Relaxed structures: Hf3Zr2C2N3

The amount of Ta in Hf3Zr2C2N3 was varied, by putting it in place of one Zr atom (next to 6 N) in cells of 30 and 20 atoms. In each cell the atoms and the lattice relaxed.

Ta substituting for Zr (next to 6 N) in Hf3Zr2C2N3 (R3m), 16.7% Ta, relaxed in PBE (VASP):
30
Lattice="0.0002 -5.6338 -0.0008 -4.8792 2.817 0.0016 1.6296 -0.9408 -13.2378" pbc="T T T"
C -1.623 -2.819 -11.981
C -3.25 -0.002 -11.98
C 0.003 -0.002 -11.987
Hf -3.25 -1.879 -10.599
Hf 0.002 -1.88 -10.599
Hf -1.625 0.938 -10.597
C 0.003 -3.757 -9.25
C -1.624 -0.941 -9.249
C -3.251 1.877 -9.248
Zr -1.623 -2.817 -7.953
Zr -3.251 -0.002 -7.952
Zr 0.004 -0.002 -7.954
N -3.251 -1.879 -6.513
N 0.002 -1.879 -6.513
N -1.625 0.938 -6.497
Hf 0.001 -3.756 -5.232
Hf -1.625 -0.94 -5.231
Hf -3.252 1.877 -5.231
N -1.625 -2.824 -3.993
N -3.246 0.003 -3.992
N -0.004 0.002 -3.993
Zr -3.252 -1.879 -2.672
Zr 0.001 -1.878 -2.673
Ta -1.626 0.939 -2.717
N -0.025 -3.771 -1.361
N -1.626 -0.91 -1.361
N -3.228 1.864 -1.359
Hf -1.627 -2.821 -0.004
Hf -3.25 0.002 -0.003
Hf -0.004 0.003 -0.004

Ta substituting for Zr (next to 6 N) in Hf3Zr2C2N3 (R3m), 25% Ta, relaxed in PBE (VASP):
20
Lattice="-1.6254 2.8152 0 1.6254 2.8152 0 0 -1.8768 -26.4122" pbc="T T T"
Hf 0 3.754 -26.375
C 0 1.877 -25.112
Hf 0 0 -23.729
C 0 3.754 -22.378
Zr 0 1.877 -21.087
N 0 0 -19.629
Hf 0 3.754 -18.357
N 0 1.877 -17.117
Ta 0 0 -15.897
N 0 3.754 -14.64
Hf 0 1.877 -13.27
C 0 0 -12.021
Hf 0 3.754 -10.629
C 0 1.877 -9.284
Zr 0 0 -7.986
N 0 3.754 -6.54
Hf 0 1.877 -5.265
N 0 0 -4.029
Zr 0 3.754 -2.673
N 0 1.877 -1.311
